Relaxed structures: Sc4PAsBiSb

In Sc4PAsBiSb, every Sc atom was replaced by Ti, Y, La or Lu. Each began in the structure of Sc4PAsBiSb, and the atoms and the lattice relaxed within its symmetry.

Sc4PAsBiSb (P2/m), relaxed in SOGGA (VASP):
{"group": "P2/m", "cell": {"a": 6.733, "b": 3.876, "c": 7.023, "beta": 108.6}, "sites": [["As", "1f", 0, 0.5, 0.5], ["Bi", "1a", 0, 0, 0], ["P", "1g", 0.5, 0, 0.5], ["Sb", "1e", 0.5, 0.5, 0], ["Sc", "2m", 0.2482, 0, 0.7211], ["Sc", "2n", 0.2692, 0.5, 0.2847]]}

Ti4PAsBiSb (P2/m), relaxed in PBEsol (our DFT code):
{"group": "P2/m", "cell": {"a": 6.401, "b": 3.641, "c": 6.738, "beta": 108.21}, "sites": [["As", "1f", 0, 0.5, 0.5], ["Bi", "1a", 0, 0, 0], ["P", "1g", 0.5, 0, 0.5], ["Sb", "1e", 0.5, 0.5, 0], ["Ti", "2m", 0.2548, 0, 0.7004], ["Ti", "2n", 0.2861, 0.5, 0.3065]]}

Ti4PAsBiSb (P2/m), relaxed in SOGGA (VASP):
{"group": "P2/m", "cell": {"a": 6.374, "b": 3.625, "c": 6.729, "beta": 108.14}, "sites": [["As", "1f", 0, 0.5, 0.5], ["Bi", "1a", 0, 0, 0], ["P", "1g", 0.5, 0, 0.5], ["Sb", "1e", 0.5, 0.5, 0], ["Ti", "2m", 0.2548, 0, 0.7005], ["Ti", "2n", 0.2861, 0.5, 0.3064]]}

Ti4PAsBiSb (P2/m), relaxed in HSE06 (our DFT code):
{"group": "P2/m", "cell": {"a": 6.463, "b": 3.656, "c": 6.723, "beta": 108.45}, "sites": [["As", "1f", 0, 0.5, 0.5], ["Bi", "1a", 0, 0, 0], ["P", "1g", 0.5, 0, 0.5], ["Sb", "1e", 0.5, 0.5, 0], ["Ti", "2m", 0.2592, 0, 0.6995], ["Ti", "2n", 0.2856, 0.5, 0.3069]]}

Y4PAsBiSb (P2/m), relaxed in PBEsol (our DFT code):
{"group": "P2/m", "cell": {"a": 7.187, "b": 4.15, "c": 7.355, "beta": 108.99}, "sites": [["As", "1f", 0, 0.5, 0.5], ["Bi", "1a", 0, 0, 0], ["P", "1g", 0.5, 0, 0.5], ["Sb", "1e", 0.5, 0.5, 0], ["Y", "2m", 0.2483, 0, 0.7275], ["Y", "2n", 0.2648, 0.5, 0.2769]]}

Y4PAsBiSb (P2/m), relaxed in SOGGA (VASP):
{"group": "P2/m", "cell": {"a": 7.154, "b": 4.131, "c": 7.343, "beta": 108.94}, "sites": [["As", "1f", 0, 0.5, 0.5], ["Bi", "1a", 0, 0, 0], ["P", "1g", 0.5, 0, 0.5], ["Sb", "1e", 0.5, 0.5, 0], ["Y", "2m", 0.2483, 0, 0.7271], ["Y", "2n", 0.265, 0.5, 0.2774]]}

Y4PAsBiSb (P2/m), relaxed in HSE06 (our DFT code):
{"group": "P2/m", "cell": {"a": 7.305, "b": 4.205, "c": 7.396, "beta": 109.14}, "sites": [["As", "1f", 0, 0.5, 0.5], ["Bi", "1a", 0, 0, 0], ["P", "1g", 0.5, 0, 0.5], ["Sb", "1e", 0.5, 0.5, 0], ["Y", "2m", 0.2483, 0, 0.7297], ["Y", "2n", 0.2634, 0.5, 0.2741]]}

La4PAsBiSb (P2/m), relaxed in PBEsol (our DFT code):
{"group": "P2/m", "cell": {"a": 7.641, "b": 4.408, "c": 7.739, "beta": 109.18}, "sites": [["As", "1f", 0, 0.5, 0.5], ["Bi", "1a", 0, 0, 0], ["La", "2m", 0.2486, 0, 0.731], ["La", "2n", 0.2624, 0.5, 0.2727], ["P", "1g", 0.5, 0, 0.5], ["Sb", "1e", 0.5, 0.5, 0]]}

La4PAsBiSb (P2/m), relaxed in SOGGA (VASP):
{"group": "P2/m", "cell": {"a": 7.601, "b": 4.385, "c": 7.713, "beta": 109.15}, "sites": [["As", "1f", 0, 0.5, 0.5], ["Bi", "1a", 0, 0, 0], ["La", "2m", 0.2486, 0, 0.7307], ["La", "2n", 0.2627, 0.5, 0.2731], ["P", "1g", 0.5, 0, 0.5], ["Sb", "1e", 0.5, 0.5, 0]]}

La4PAsBiSb (P2/m), relaxed in HSE06 (our DFT code):
{"group": "P2/m", "cell": {"a": 7.74, "b": 4.469, "c": 7.814, "beta": 109.27}, "sites": [["As", "1f", 0, 0.5, 0.5], ["Bi", "1a", 0, 0, 0], ["La", "2m", 0.2486, 0, 0.7323], ["La", "2n", 0.2614, 0.5, 0.271], ["P", "1g", 0.5, 0, 0.5], ["Sb", "1e", 0.5, 0.5, 0]]}

Lu4PAsBiSb (P2/m), relaxed in PBEsol (our DFT code):
{"group": "P2/m", "cell": {"a": 7.017, "b": 4.051, "c": 7.209, "beta": 108.93}, "sites": [["As", "1f", 0, 0.5, 0.5], ["Bi", "1a", 0, 0, 0], ["Lu", "2m", 0.2485, 0, 0.7255], ["Lu", "2n", 0.2662, 0.5, 0.2792], ["P", "1g", 0.5, 0, 0.5], ["Sb", "1e", 0.5, 0.5, 0]]}

Lu4PAsBiSb (P2/m), relaxed in SOGGA (VASP):
{"group": "P2/m", "cell": {"a": 6.99, "b": 4.033, "c": 7.208, "beta": 108.85}, "sites": [["As", "1f", 0, 0.5, 0.5], ["Bi", "1a", 0, 0, 0], ["Lu", "2m", 0.2485, 0, 0.725], ["Lu", "2n", 0.2666, 0.5, 0.2799], ["P", "1g", 0.5, 0, 0.5], ["Sb", "1e", 0.5, 0.5, 0]]}

Lu4PAsBiSb (P2/m), relaxed in HSE06 (our DFT code):
{"group": "P2/m", "cell": {"a": 7.177, "b": 4.129, "c": 7.268, "beta": 109.11}, "sites": [["As", "1f", 0, 0.5, 0.5], ["Bi", "1a", 0, 0, 0], ["Lu", "2m", 0.2483, 0, 0.7287], ["Lu", "2n", 0.2642, 0.5, 0.2753], ["P", "1g", 0.5, 0, 0.5], ["Sb", "1e", 0.5, 0.5, 0]]}

Lu4PAsBiSb (P2/m), held on the lattice of Sc4PAsBiSb, relaxed in r2SCAN (our DFT code):
{"group": "P2/m", "cell": {"a": 6.866, "b": 3.964, "c": 7.057, "beta": 108.91}, "sites": [["As", "1f", 0, 0.5, 0.5], ["Bi", "1a", 0, 0, 0], ["Lu", "2m", 0.2481, 0, 0.7266], ["Lu", "2n", 0.265, 0.5, 0.2776], ["P", "1g", 0.5, 0, 0.5], ["Sb", "1e", 0.5, 0.5, 0]]}

Lu4PAsBiSb (P2/m), held on the lattice of Sc4PAsBiSb, relaxed in PBEsol (our DFT code):
{"group": "P2/m", "cell": {"a": 6.757, "b": 3.892, "c": 7.025, "beta": 108.67}, "sites": [["As", "1f", 0, 0.5, 0.5], ["Bi", "1a", 0, 0, 0], ["Lu", "2m", 0.2484, 0, 0.7249], ["Lu", "2n", 0.2666, 0.5, 0.2801], ["P", "1g", 0.5, 0, 0.5], ["Sb", "1e", 0.5, 0.5, 0]]}

Lu4PAsBiSb (P2/m), held on the lattice of Sc4PAsBiSb, relaxed in SOGGA (VASP):
{"group": "P2/m", "cell": {"a": 6.732, "b": 3.875, "c": 7.024, "beta": 108.58}, "sites": [["As", "1f", 0, 0.5, 0.5], ["Bi", "1a", 0, 0, 0], ["Lu", "2m", 0.2484, 0, 0.7247], ["Lu", "2n", 0.2669, 0.5, 0.2805], ["P", "1g", 0.5, 0, 0.5], ["Sb", "1e", 0.5, 0.5, 0]]}

Lu4PAsBiSb (P2/m), held on the lattice of Sc4PAsBiSb, relaxed in HSE06 (our DFT code):
{"group": "P2/m", "cell": {"a": 6.877, "b": 3.955, "c": 7.021, "beta": 108.91}, "sites": [["As", "1f", 0, 0.5, 0.5], ["Bi", "1a", 0, 0, 0], ["Lu", "2m", 0.2481, 0, 0.7274], ["Lu", "2n", 0.2648, 0.5, 0.2768], ["P", "1g", 0.5, 0, 0.5], ["Sb", "1e", 0.5, 0.5, 0]]}
